Computed properties of Na6GaAlF12 (R-3m)

This crystal was modelled from Ag6GaAlF12 (R-3m; itself made from Ag3AlF6 by substitution) by replacing Ag by Na.

Structure relaxed by PBEsol in the program VASP. Relaxed separately: the machine-learned potential PET-MAD-S 1.6.

Computing times, on virtual CPUs of a shared server
Method | k-points | One run
PBEsol (VASP) | 6×6×6 | 3.7 min on 12 CPUs
PET-MAD-S 1.6 | n/a | under 1 s on 1 CPU
One run is the wall time to compute the 20-atom cell from scratch, at fixed geometry with those k-points, plus any analysis of its bands, orbitals and charges, which differs between methods.

A machine-learned potential finds that this structure, once disturbed, distorts and gains at least 62 meV per atom.

The crystal is trigonal (R-3m). Its primitive cell in extended XYZ format, in Å:
20
Lattice="2.8599 4.9535 0 -2.8599 4.9535 0 0 -3.3023 9.1053" pbc="T T T"
F 1.316 2.543 3.429
F 1.591 5.686 1.059
F -1.591 5.686 1.059
F -1.316 2.543 3.429
F 0 8.442 1.059
F 0 4.821 3.429
F -1.591 0.919 8.046
F -1.316 4.062 5.676
F 1.316 4.062 5.676
F 1.591 0.919 8.046
F 0 1.783 5.676
F 0 -1.838 8.046
Al 0 0 0
Ga 0 3.302 4.553
Na 0 3.302 1.355
Na 0 0 3.174
Na 0 6.605 2.208
Na 0 6.605 5.932
Na 0 3.302 7.75
Na 0 0 6.898

At 0 K, PET-MAD-S 1.6 finds it unstable, with imaginary vibration at the zone centre (down to 136i cm⁻¹).

Property | Method and value
Band gap (eV) | PBEsol gives 5.65
Formation energy (eV/atom) | PBEsol gives −2.895, PET-MAD-S 1.6 gives −3.158
Volume per atom (Å³) | PBEsol gives 12.90, PET-MAD-S 1.6 gives 12.62
Harmonic-mean electron mass (m_e) | PBEsol gives 0.577

In PBEsol the gap is direct; the valence edge is mainly F p; the conduction edge is mainly Na s and F s.